Relaxed structures: Ti2WNi

One point defect at a time was put into Ti2WNi: Ni-on-Ti antisite; W vacancy. The perfect cell has 32 atoms. Its lattice was held, and the atoms relaxed.

Ti2WNi (P4/mmm), relaxed in PBEsol:
{"group": "P4/mmm", "cell": {"a": 3.096, "c": 6.005}, "sites": [["Ni", "1d", 0.5, 0.5, 0.5], ["Ti", "2g", 0, 0, 0.2547], ["W", "1c", 0.5, 0.5, 0]]}
